Computed properties of Ga2B2AsPSb2 (Pm)

This crystal was modelled from Ga2PSb (R3m; itself made from GaP by substitution) by making a 1 + 1 superlattice of Ga and Al (10-10) planes ({211} on the underlying cubic axes), then replacing 50% of the P by As in an ordered pattern, then replacing Al by B.

The geometry is from PBE (VASP, 520 eV cutoff) under symmetry constraints. Single-point runs followed with the hybrid PBE0 (VASP). Values from the machine-learned potential PET-OMat-S+D3(BJ) follow a separate relaxation.

Computing times, on virtual CPUs of a shared server
Method | k-points | One run
PBE (VASP) | 4×6×4 | 94 s on 1 CPU
PBE0 (VASP) | 2×3×2 | 3.6 min on 1 CPU
PET-OMat-S+D3(BJ) | n/a | under 1 s on 1 CPU
One run is the wall time to compute the 8-atom cell from scratch, at fixed geometry with those k-points, plus any analysis of its bands, orbitals and charges, which differs between methods.

The formation energy's elemental references include orthorhombic P.

The crystal is monoclinic (Pm). Its primitive cell in POSCAR format:
Ga2B2AsPSb2
1.0
0 -0.1116 6.7937
3.79 0 0
0 6.3817 -2.3704
As P B Ga Sb
1 1 2 2 2
Direct
0.8584 0 0.6498
0.3957 0.5 0.6026
0.9929 0 0.986
0.5031 0 0.5202
0.4899 0.5 0.9671
0.0148 0.5 0.5211
0.3555 0 0.1427
0.8896 0.5 0.1105

At 0 K, PET-OMat-S+D3(BJ) finds no imaginary vibration in a supercell of 64 atoms. In PBE it is unstable against its elements.

Property | Method and value
Band gap (eV) | PBE gives 0.00, PBE0 gives 0.97
Formation energy (eV/atom) | PBE gives 0.171, PET-OMat-S+D3(BJ) gives 0.177
Volume per atom (Å³) | PBE gives 20.41, PET-OMat-S+D3(BJ) gives 19.71
Bulk modulus (GPa) | PET-OMat-S+D3(BJ) gives 80

It has no band gap in PBE.